Relaxed structures: CdHgSe2

One point defect at a time was put into CdHgSe2: Se vacancy (next to 1 Cd and 3 Hg); Se vacancy (next to 3 Cd and 1 Hg); Cd-on-Hg antisite. The perfect cell has 36 atoms. Its lattice was held, and the atoms relaxed.

CdHgSe2 (P3m1), relaxed in PBE (VASP):
{"group": "P3m1", "cell": {"a": 4.413, "c": 7.202}, "sites": [["Cd", "1a", 0, 0, 0.4987], ["Hg", "1b", "1/3", "2/3", 0.0012], ["Se", "1a", 0, 0, 0.8736], ["Se", "1b", "1/3", "2/3", 0.3783]]}

A neutral Se vacancy (next to 1 Cd and 3 Hg) in CdHgSe2 (P3m1), 36-atom cell, relaxed in PBE (VASP):
35
Lattice="0 7.6429 7.2023 -6.6189 3.8214 -7.2023 -6.6189 -3.8214 7.2023" pbc="T T T"
Cd -6.756 3.901 -3.758
Hg -7.497 4.329 -0.848
Hg -11.212 1.493 0.029
Hg -6.899 8.963 0.029
Hg -2.254 1.302 0.108
Hg -6.7 0.717 0.197
Hg -3.971 5.444 0.197
Se -8.853 5.111 2.453
Se -11.121 1.323 2.781
Se -6.672 1.301 2.786
Se -2.365 1.365 2.787
Se -4.463 5.128 2.786
Se -6.706 8.97 2.781
Cd -8.914 0.02 3.587
Cd -10.955 3.93 3.557
Cd -6.816 3.935 3.601
Cd -8.881 7.522 3.557
Cd -4.475 7.71 3.587
Cd -4.514 -0.063 3.737
Cd -2.203 3.941 3.737
Se -8.808 0.018 6.303
Se -6.665 3.848 6.292
Se -11.149 3.933 6.283
Se -4.42 7.619 6.303
Se -8.981 7.689 6.283
Se -4.21 0.131 6.372
Se -2.219 3.58 6.372
Hg -6.479 1.257 7.166
Hg -4.328 4.982 7.166
Hg -8.886 5.131 7.178
Se -6.637 1.296 9.919
Se -8.87 5.121 9.925
Se -4.441 5.1 9.919
Cd -6.649 3.839 10.779
Se -6.686 3.86 13.513

A neutral Se vacancy (next to 3 Cd and 1 Hg) in CdHgSe2 (P3m1), 36-atom cell, relaxed in PBE (VASP):
{"group": "R3m", "cell": {"a": 13.238, "c": 21.607}, "sites": [["Cd", "9b", 0.2037, 0.4073, 0.9471], ["Cd", "9b", 0.2217, 0.4435, 0.6139], ["Cd", "9b", 0.2219, 0.111, 0.6083], ["Hg", "3a", 0, 0, 0.2027], ["Hg", "3a", 0, 0, 0.4397], ["Hg", "3a", 0, 0, 0.7796], ["Hg", "18c", 0.0139, 0.3356, 0.7685], ["Se", "3a", 0, 0, 0.5659], ["Se", "3a", 0, 0, 0.9037], ["Se", "9b", 0.1974, 0.0987, 0.0713], ["Se", "9b", 0.2211, 0.4422, 0.0677], ["Se", "9b", 0.2213, 0.1106, 0.7329], ["Se", "18c", 0.0013, 0.3377, 0.2319]]}

A neutral Cd-on-Hg antisite in CdHgSe2 (P3m1), 36-atom cell, relaxed in PBE (VASP):
{"group": "R3m", "cell": {"a": 13.238, "c": 21.607}, "sites": [["Cd", "3a", 0, 0, 0.4449], ["Cd", "9b", 0.2219, 0.1109, 0.6105], ["Cd", "9b", 0.2221, 0.1111, 0.2776], ["Cd", "9b", 0.2222, 0.4444, 0.6107], ["Hg", "3a", 0, 0, 0.1114], ["Hg", "3a", 0, 0, 0.7783], ["Hg", "18c", 0.0003, 0.3336, 0.1115], ["Se", "3a", 0, 0, 0.2372], ["Se", "3a", 0, 0, 0.5695], ["Se", "3a", 0, 0, 0.9039], ["Se", "9b", 0.2206, 0.1103, 0.4025], ["Se", "9b", 0.2221, 0.1111, 0.7355], ["Se", "9b", 0.2221, 0.4442, 0.7357], ["Se", "18c", 0.0001, 0.3334, 0.9039]]}
